Relaxed structures: Ni2AgIn2

In Ni2AgIn2, every Ag atom was replaced by Co, Cu, Pd or Au. Each began in the structure of Ni2AgIn2, and the atoms and the lattice relaxed within its symmetry.

Ni2AgIn2 (P3m1), relaxed in PBEsol (VASP):
{"group": "P3m1", "cell": {"a": 4.284, "c": 5.233}, "sites": [["Ag", "1a", 0, 0, 0.6421], ["In", "1b", "1/3", "2/3", 0.966], ["In", "1c", "2/3", "1/3", 0.3752], ["Ni", "1a", 0, 0, 0.1373], ["Ni", "1c", "2/3", "1/3", 0.8794]]}

Ni2CuIn2 (P3m1), held on the lattice of Ni2AgIn2, relaxed in PBEsol (VASP):
{"group": "P3m1", "cell": {"a": 4.284, "c": 5.233}, "sites": [["Cu", "1a", 0, 0, 0.6535], ["In", "1b", "1/3", "2/3", 0.9443], ["In", "1c", "2/3", "1/3", 0.385], ["Ni", "1a", 0, 0, 0.1377], ["Ni", "1c", "2/3", "1/3", 0.8795]]}
